Be3Mg3S5Te (P3m1)

This crystal was built from Cd3Zn3S5Te (P3m1; itself made from ZnS by substitution) by replacing Zn by Mg, then replacing Cd by Be.

How was it computed?
Our DFT code relaxed the cell in r2SCAN, with our DFT code's soft PAW datasets, plane waves to 500 eV, Gaussian smearing of 0.02 eV. A copy was also relaxed with the hybrid HSE06 (VASP) and PBEsol (our DFT code).

Computing times, on virtual CPUs of a shared AMD EPYC server
Method | k-points | One run
r2SCAN (our DFT code) | 7×7×1 | 36 s on 1 CPU
PBEsol (our DFT code) | 7×7×1 | 21 s on 1 CPU
r2SCAN+SOC (our DFT code) | 7×7×1 | 63 s on 4 CPUs
SCAN+rVV10 (VASP) | 7×7×1 | not given
r2SCAN0 (VASP) | 4×4×1 | not given
HSE06 (VASP) | 4×4×1 | not given
HSE06 (our DFT code) | 4×4×1 | 57 s on 1 CPU
One run is the wall time to compute the 12-atom cell from scratch, at fixed geometry with those k-points, plus any analysis of its bands, orbitals and charges, which differs between methods. Semilocal runs correct the energies, forces and stresses of r2SCAN0 (VASP), HSE06 (VASP) and HSE06 (our DFT code) for a coarse k-mesh, and a single run's time leaves them out.

Spin-orbit coupling is left out of the properties listed below, though the crystal holds Te. The formation energy's elemental references include the S8 molecule. The HSE06 k-mesh is coarse, which can put its gap about 0.1 eV off.

Where are the atoms?
The crystal is trigonal (P3m1). Its primitive cell in extended XYZ format, in Å:
12
Lattice="3.8127 0 0 -1.9064 3.3019 0 0 0 18.9262" pbc="T T T"
S 0 2.201 18.038
S 1.906 1.101 8.612
S 1.906 1.101 14.672
S 0 2.201 5.894
S 0 0 2.497
Mg 0 2.201 15.605
Mg 0 2.201 3.445
Mg 0 0 0.065
Be 1.906 1.101 6.525
Be 1.906 1.101 12.591
Be 0 0 9.219
Te 0 0 11.664

What does the calculation predict?
Band gap (eV): r2SCAN gives 2.18, HSE06 gives 2.56, PBEsol gives 1.60
Formation energy (eV/atom): r2SCAN gives −1.222, HSE06 gives −1.144, PBEsol gives −1.042
Volume per atom (Å³): r2SCAN gives 19.86, HSE06 gives 19.70, PBEsol gives 19.55
Mean static permittivity: PBEsol gives 8.0
Bulk modulus (GPa): PBEsol gives 66

In r2SCAN the gap is indirect; the valence edge is mainly Te p. r2SCAN0 typically makes a semiconductor's gap 0.7 eV too wide. The hybrid r2SCAN0 in the program VASP disagrees on the band gap, giving 3.44 eV.

What is known of its stability?
At 0 K, r2SCAN finds no imaginary vibration at the zone centre.